Relaxed structures: Mg2CdZn4O7

One point defect at a time was put into Mg2CdZn4O7: Mg vacancy (site 1 of 2); Cd interstitial; F interstitial. The perfect cell has 28 atoms. Its lattice was held, and the atoms relaxed.

Mg2CdZn4O7 (Cm), relaxed in r2SCAN:
{"group": "Cm", "cell": {"a": 14.171, "b": 3.267, "c": 8.028, "beta": 111.55}, "sites": [["Cd", "2a", 0.0696, 0.5, 0.7176], ["Mg", "2a", 0.0005, 0, 0.0127], ["Mg", "2a", 0.1435, 0, 0.4198], ["O", "2a", 0.0715, 0.5, 0.9893], ["O", "2a", 0.1575, 0, 0.67], ["O", "2a", 0.2109, 0.5, 0.3842], ["O", "2a", 0.2856, 0, 0.0998], ["O", "2a", 0.364, 0.5, 0.8244], ["O", "2a", 0.4144, 0, 0.5224], ["O", "2a", 0.4986, 0.5, 0.2575], ["Zn", "2a", 0.2176, 0.5, 0.143], ["Zn", "2a", 0.2923, 0, 0.8564], ["Zn", "2a", 0.3487, 0.5, 0.5677], ["Zn", "2a", 0.4256, 0, 0.2851]]}

Mg2CdZn4O7 (Cm), relaxed in PBEsol:
{"group": "Cm", "cell": {"a": 14.145, "b": 3.269, "c": 8.019, "beta": 111.43}, "sites": [["Cd", "2a", 0.0694, 0.5, 0.7177], ["Mg", "2a", 0.0002, 0, 0.0118], ["Mg", "2a", 0.1436, 0, 0.4202], ["O", "2a", 0.0719, 0.5, 0.9891], ["O", "2a", 0.1571, 0, 0.6711], ["O", "2a", 0.2114, 0.5, 0.3842], ["O", "2a", 0.2858, 0, 0.1002], ["O", "2a", 0.3632, 0.5, 0.8234], ["O", "2a", 0.4147, 0, 0.5228], ["O", "2a", 0.4983, 0.5, 0.2574], ["Zn", "2a", 0.2178, 0.5, 0.1429], ["Zn", "2a", 0.292, 0, 0.8565], ["Zn", "2a", 0.3489, 0.5, 0.5676], ["Zn", "2a", 0.4258, 0, 0.2852]]}

Mg2CdZn4O7 (Cm), relaxed in r2SCAN+D3(BJ)-ATM:
{"group": "Cm", "cell": {"a": 14.128, "b": 3.26, "c": 8.01, "beta": 111.52}, "sites": [["Cd", "2a", 0.0695, 0.5, 0.7177], ["Mg", "2a", 0.0005, 0, 0.0129], ["Mg", "2a", 0.1434, 0, 0.4197], ["O", "2a", 0.0715, 0.5, 0.9895], ["O", "2a", 0.1575, 0, 0.6699], ["O", "2a", 0.2108, 0.5, 0.384], ["O", "2a", 0.2856, 0, 0.0996], ["O", "2a", 0.3642, 0.5, 0.8245], ["O", "2a", 0.4142, 0, 0.5223], ["O", "2a", 0.4986, 0.5, 0.2575], ["Zn", "2a", 0.2177, 0.5, 0.143], ["Zn", "2a", 0.2924, 0, 0.8564], ["Zn", "2a", 0.3485, 0.5, 0.5678], ["Zn", "2a", 0.4256, 0, 0.2851]]}

A neutral Mg vacancy (site 1 of 2) in Mg2CdZn4O7 (Cm), 28-atom cell, spin-polarized, relaxed in r2SCAN:
27
Lattice="0 -6.5348 0 7.0853 -1.6337 0.0165 -2.966 -3.2674 7.4603" pbc="T T T"
O 5.848 -6.179 0.135
O 5.852 -3.608 0.128
Zn 2.525 -4.921 1.074
Zn 2.55 -1.607 1.083
O 1.486 -3.254 1.324
O 1.564 -6.533 1.441
Cd 5.271 -6.527 2.169
Cd 5.254 -3.299 2.15
O 3.91 -8.18 2.491
O 3.824 -4.915 2.513
Zn 0.886 -6.546 3.238
Zn 0.888 -3.263 3.215
O -0.171 -8.166 3.536
O -0.149 -4.906 3.548
Mg 3.336 -8.166 4.362
Mg 3.278 -4.909 4.4
O 2.247 -6.556 4.645
O 2.254 -3.252 4.624
Zn -1.105 -8.195 5.286
Zn -1.041 -4.873 5.32
O -2.092 -3.283 5.274
O -2.133 -6.519 5.493
Zn 1.407 -9.76 6.396
Zn 1.399 -6.565 6.407
O 0.262 -8.162 6.694
O 0.381 -4.896 6.721
Mg -2.781 -6.527 7.333

A neutral Mg vacancy (site 1 of 2) in Mg2CdZn4O7 (Cm), 28-atom cell, spin-polarized, relaxed in PBEsol (doubtful):
27
Lattice="0 -6.5384 0 7.0723 -1.6346 0.0225 -2.9542 -3.2692 7.4552" pbc="T T T"
O 5.862 -6.28 0.126
O 5.875 -3.523 0.12
Zn 2.525 -4.927 1.086
Zn 2.533 -1.611 1.085
O 1.477 -3.264 1.333
O 1.563 -6.539 1.45
Cd 5.26 -6.53 2.139
Cd 5.263 -3.278 2.12
O 3.905 -8.181 2.483
O 3.855 -4.897 2.506
Zn 0.877 -6.543 3.239
Zn 0.868 -3.267 3.218
O -0.18 -8.166 3.537
O -0.17 -4.912 3.544
Mg 3.327 -8.173 4.358
Mg 3.288 -4.904 4.4
O 2.241 -6.552 4.641
O 2.236 -3.256 4.618
Zn -1.089 -8.197 5.298
Zn -1.054 -4.884 5.319
O -2.074 -3.28 5.292
O -2.13 -6.533 5.498
Zn 1.423 -9.787 6.411
Zn 1.424 -6.555 6.423
O 0.295 -8.166 6.701
O 0.367 -4.906 6.715
Mg -2.812 -6.543 7.343

A neutral Mg vacancy (site 1 of 2) in Mg2CdZn4O7 (Cm), 28-atom cell, spin-polarized, relaxed in r2SCAN+D3(BJ)-ATM:
27
Lattice="0 -6.519 0 7.0639 -1.6298 0.0169 -2.9566 -3.2595 7.4447" pbc="T T T"
O 5.839 -6.171 0.132
O 5.842 -3.593 0.125
Zn 2.515 -4.913 1.073
Zn 2.536 -1.597 1.08
O 1.482 -3.246 1.323
O 1.54 -6.517 1.428
Cd 5.239 -3.29 2.142
Cd 5.26 -6.514 2.161
O 3.895 -8.159 2.484
O 3.814 -4.905 2.508
Zn 0.881 -6.53 3.228
Zn 0.888 -3.255 3.208
O -0.173 -8.148 3.531
O -0.148 -4.893 3.544
Mg 3.327 -8.146 4.353
Mg 3.269 -4.898 4.393
O 2.24 -6.541 4.633
O 2.249 -3.244 4.614
Zn -1.101 -8.177 5.278
Zn -1.038 -4.859 5.312
O -2.091 -3.275 5.278
O -2.125 -6.503 5.479
Zn 1.406 -9.738 6.384
Zn 1.397 -6.548 6.395
O 0.264 -8.143 6.683
O 0.381 -4.884 6.71
Mg -2.768 -6.511 7.316

A neutral Cd interstitial in Mg2CdZn4O7 (Cm), 28-atom cell, relaxed in r2SCAN:
29
Lattice="0 -6.5348 0 7.0853 -1.6337 0.0165 -2.966 -3.2674 7.4603" pbc="T T T"
O 6.065 -3.32 0.286
O 1.327 -6.375 0.631
Zn 2.503 -4.82 0.866
Zn 2.061 -1.613 0.942
O 1.238 -3.386 1.303
Cd -0.193 -5.589 1.912
Cd 4.356 -6.826 2.029
O 3.82 -4.752 2.3
Cd 5.197 -3.011 2.258
O 2.508 -7.727 2.778
Zn 1.057 -3.097 3.275
O -0.166 -8.153 3.63
Zn 1.143 -6.748 3.855
O 0.368 -4.921 3.862
Mg 3.337 -4.813 4.173
Mg 3.397 -8.088 4.505
O 2.418 -3.204 4.689
O 2.597 -6.368 5.096
O 4.992 -4.94 5.22
Zn -0.976 -4.913 5.274
Zn -1.093 -8.188 5.35
O -2.095 -6.508 5.616
Zn 1.397 -9.844 6.351
O 0.44 -8.138 6.602
Zn 1.457 -6.48 6.696
O 0.317 -4.901 6.849
Mg 3.957 -5.057 6.865
O 3.033 -9.894 7.41
Mg 4.023 -8.23 7.362

A neutral Cd interstitial in Mg2CdZn4O7 (Cm), 28-atom cell, relaxed in PBEsol:
29
Lattice="0 -6.5384 0 7.0723 -1.6346 0.0225 -2.9542 -3.2692 7.4552" pbc="T T T"
O 6.039 -3.33 0.314
O 1.329 -6.383 0.592
Zn 2.493 -4.827 0.867
Zn 2.089 -1.603 0.954
O 1.263 -3.369 1.317
Cd -0.166 -5.679 1.918
Cd 4.391 -6.799 2.011
O 3.83 -4.743 2.28
Cd 5.17 -3 2.271
O 2.535 -7.662 2.777
Zn 1.029 -3.109 3.275
O -0.161 -8.147 3.623
O 0.357 -4.928 3.849
Zn 1.149 -6.751 3.894
Mg 3.32 -4.814 4.149
Mg 3.407 -8.085 4.503
O 2.405 -3.195 4.679
O 2.607 -6.36 5.127
O 4.985 -4.945 5.197
Zn -1.098 -8.196 5.345
Zn -0.98 -4.92 5.27
O -2.085 -6.516 5.63
Zn 1.396 -9.849 6.348
O 0.437 -8.148 6.592
Zn 1.446 -6.492 6.716
Mg 3.931 -5.082 6.84
O 0.32 -4.905 6.831
O 3.017 -9.915 7.433
Mg 4.021 -8.246 7.392

A neutral Cd interstitial in Mg2CdZn4O7 (Cm), 28-atom cell, relaxed in r2SCAN+D3(BJ)-ATM:
29
Lattice="0 -6.519 0 7.0639 -1.6298 0.0169 -2.9566 -3.2595 7.4447" pbc="T T T"
O 6.049 -3.319 0.303
O 1.323 -6.361 0.597
Zn 2.494 -4.812 0.857
Zn 2.05 -1.607 0.944
O 1.236 -3.379 1.304
Cd -0.174 -5.608 1.912
Cd 4.359 -6.805 2.006
O 3.812 -4.74 2.284
Cd 5.171 -2.997 2.266
O 2.499 -7.673 2.772
Zn 1.048 -3.087 3.267
O -0.165 -8.129 3.626
Zn 1.138 -6.73 3.88
O 0.369 -4.906 3.857
Mg 3.324 -4.801 4.15
Mg 3.398 -8.056 4.488
O 2.42 -3.186 4.67
O 2.601 -6.341 5.107
O 4.976 -4.929 5.194
Zn -1.097 -8.17 5.342
Zn -0.973 -4.901 5.268
O -2.089 -6.492 5.616
Zn 1.392 -9.824 6.323
O 0.442 -8.121 6.58
Zn 1.452 -6.468 6.703
Mg 3.928 -5.059 6.831
O 0.318 -4.891 6.839
O 3.011 -9.882 7.404
Mg 4.004 -8.221 7.356

A neutral F interstitial in Mg2CdZn4O7 (Cm), 28-atom cell, spin-polarized, relaxed in r2SCAN:
29
Lattice="0 -6.5348 0 7.0853 -1.6337 0.0165 -2.966 -3.2674 7.4603" pbc="T T T"
Mg 7.034 -8.107 0.026
O 5.962 -6.397 0.044
Zn 2.5 -4.801 1.059
Zn 2.552 -1.617 1.067
O 1.609 -6.485 1.254
O 1.378 -3.203 1.311
F -0.666 -6.481 1.83
Cd 5.146 -6.41 2.142
Cd 5.201 -3.31 2.135
O 3.807 -8.152 2.504
O 3.768 -4.824 2.539
Zn 0.787 -6.477 3.219
Zn 0.851 -3.212 3.244
O -0.229 -4.769 3.64
O -0.218 -8.186 3.652
Mg 3.291 -8.115 4.361
Mg 3.267 -4.847 4.42
O 2.202 -6.486 4.568
O 2.24 -3.207 4.625
Zn -1.141 -8.136 5.351
Zn -1.12 -4.814 5.357
O -2.196 -6.47 5.524
O 4.828 -4.848 5.631
Zn 1.408 -9.723 6.402
Zn 1.416 -6.492 6.372
O 0.309 -8.094 6.716
O 0.347 -4.853 6.709
Mg 4.12 -8.109 7.353
O 3 -6.546 7.473

A neutral F interstitial in Mg2CdZn4O7 (Cm), 28-atom cell, spin-polarized, relaxed in PBEsol:
29
Lattice="0 -6.5384 0 7.0723 -1.6346 0.0225 -2.9542 -3.2692 7.4552" pbc="T T T"
Mg 7.03 -8.112 0.031
O 5.948 -6.404 0.047
O 5.951 -3.279 0.02
Zn 2.494 -4.806 1.058
Zn 2.551 -1.615 1.072
O 1.608 -6.488 1.266
O 1.386 -3.204 1.321
F -0.673 -6.484 1.828
Cd 5.135 -6.409 2.144
Cd 5.189 -3.314 2.137
O 3.811 -8.156 2.504
O 3.764 -4.827 2.535
Zn 0.795 -6.481 3.215
Zn 0.845 -3.214 3.245
O -0.219 -8.187 3.641
O -0.23 -4.775 3.63
Mg 3.289 -8.119 4.366
Mg 3.264 -4.85 4.424
O 2.196 -6.49 4.573
O 2.231 -3.208 4.626
Zn -1.133 -8.139 5.343
Zn -1.109 -4.819 5.35
O -2.18 -6.474 5.522
O 4.834 -4.851 5.629
Zn 1.407 -9.73 6.405
Zn 1.417 -6.497 6.376
O 0.313 -8.1 6.71
O 0.351 -4.856 6.705
Mg 4.123 -8.113 7.363

A neutral F interstitial in Mg2CdZn4O7 (Cm), 28-atom cell, spin-polarized, relaxed in r2SCAN+D3(BJ)-ATM:
29
Lattice="0 -6.519 0 7.0639 -1.6298 0.0169 -2.9566 -3.2595 7.4447" pbc="T T T"
Mg 7.013 -8.086 0.026
O 5.944 -6.382 0.045
Zn 2.491 -4.788 1.056
Zn 2.545 -1.615 1.064
O 1.604 -6.471 1.25
O 1.372 -3.195 1.307
F -0.664 -6.465 1.827
Cd 5.13 -6.392 2.139
Cd 5.187 -3.306 2.131
O 3.796 -8.134 2.5
O 3.751 -4.812 2.536
Zn 0.788 -6.461 3.211
Zn 0.852 -3.204 3.236
O -0.216 -8.165 3.645
O -0.227 -4.758 3.632
Mg 3.283 -8.095 4.354
Mg 3.257 -4.835 4.414
O 2.197 -6.471 4.559
O 2.234 -3.199 4.618
Zn -1.138 -8.116 5.339
Zn -1.117 -4.802 5.345
O -2.189 -6.454 5.512
O 4.814 -4.836 5.621
Zn 1.402 -9.7 6.389
Zn 1.411 -6.477 6.358
O 0.307 -8.074 6.703
O 0.345 -4.841 6.694
Mg 4.108 -8.089 7.337
O 2.991 -6.53 7.457
